Crystal record: MgZrRuZn (F-43m)

MgZrRuZn was derived from MgZrRuGa (F-43m; itself made from Sc2RuGa by substitution) by replacing Ga by Zn.

How was it computed?
The geometry is from PBEsol (GPAW, 550 eV cutoff) under symmetry constraints. Values from the machine-learned potential SevenNet-l3i5 follow a separate relaxation.

Computing times, on virtual CPUs of a shared server
Method | k-points | One run
PBEsol (GPAW) | 10×10×10 | 3.4 min on 2 CPUs
SevenNet-l3i5 | n/a | under 1 s on 1 CPU
One run is the wall time to compute the 4-atom cell from scratch, at fixed geometry with those k-points, plus any analysis of its bands, orbitals and charges, which differs between methods.

The density of states is a broadened average over interpolated bands, and can be 20% or more from the value at the Fermi level itself. The Fermi velocity is from interpolated bands, which at times puts it 10 to 20% too low.

Where are the atoms?
data_MgZrRuZn
_symmetry_space_group_name_H-M 'F-43m'
_symmetry_Int_Tables_number 216
_cell_length_a 6.403
_cell_length_b 6.403
_cell_length_c 6.403
_cell_angle_alpha 90
_cell_angle_beta 90
_cell_angle_gamma 90
loop_
_atom_site_label
_atom_site_fract_x
_atom_site_fract_y
_atom_site_fract_z
Mg1 0.25 0.25 0.25
Zn1 0 0 0.5
Zr1 0.25 0.25 0.75
Ru1 0 0 0

What does the calculation predict?
Property | PBEsol | SevenNet-l3i5
Formation energy (eV/atom) | −0.204 | −0.264
Volume per atom (Å³) | 16.40 | 17.08
Bulk modulus (GPa) | n/a | 105
Density of states at E_F (states/eV per atom) | 0.67 | n/a
Mean Fermi velocity (10⁵ m/s) | 4.2 | n/a

It has no band gap in PBEsol, and the states at the Fermi level are mainly Ru d and Zr d.

What is known of its stability?
At 0 K, SevenNet-l3i5 finds a vibration that is very soft or unstable.